Au2ZnO4 (Fd-3m)

Au2ZnO4 was built from Cu2ZnO4 (Fd-3m) by replacing Cu by Au.

How was it computed?
VASP relaxed the cell in r2SCAN, with PBE PAW potentials (O, Zn, Au), a 520 eV cutoff, Gaussian smearing of 0.1 eV. A copy was also relaxed with the machine-learned potential SevenNet-l3i5.

Computing times, on virtual CPUs of a shared AMD EPYC server
Method | k-points | One run
r2SCAN (VASP) | 7×7×7 | not given
r2SCAN (GPAW) | 7×7×7 | 22 min on 8 CPUs
v2-sregTM (VASP) | 7×7×7 | not given
revTPSS (VASP) | 7×7×7 | not given
HSE06 (VASP) | 4×4×4 | not given
HSE12s (VASP) | 4×4×4 | not given
SevenNet-l3i5 | n/a | under 1 s on 1 CPU
One run is the wall time to compute the 14-atom cell from scratch, at fixed geometry with those k-points, plus any analysis of its bands, orbitals and charges, which differs between methods.

A machine-learned potential finds that this structure, once disturbed, distorts and gains at least 336 meV per atom. The density of states is a broadened average over interpolated bands, and can be 20% or more from the value at the Fermi level itself. A review of the runs doubts the band gap and density of states, as a missing or small moment may come from starting with too little spin, or none.

Where are the atoms?
The crystal is cubic (Fd-3m). Its primitive cell in extended XYZ format, in Å:
14
Lattice="0 4.4921 4.4921 4.4921 0 4.4921 4.4921 4.4921 0" pbc="T T T"
O 7.822 7.822 7.822
O 3.408 3.408 3.408
O 3.408 5.576 5.576
O 7.822 5.654 5.654
O 5.654 5.654 7.822
O 5.576 5.576 3.408
O 5.576 3.408 5.576
O 5.654 7.822 5.654
Au 5.615 5.615 5.615
Au 5.615 3.369 3.369
Au 3.369 3.369 5.615
Au 3.369 5.615 3.369
Zn 0 0 0
Zn 2.246 2.246 2.246

What is known of its stability?
At 0 K, SevenNet-l3i5 finds it unstable, with imaginary vibration at the zone centre (down to 345i cm⁻¹).

What does the calculation predict?
Formation energy (eV/atom): r2SCAN gives −0.144, SevenNet-l3i5 gives −0.126
Volume per atom (Å³): r2SCAN gives 12.95, SevenNet-l3i5 gives 13.51
Density of states within 0.4 eV of E_F (states/eV per atom): r2SCAN gives 1.07

It has no band gap in r2SCAN, and the states at the Fermi level are mainly Au d and O p.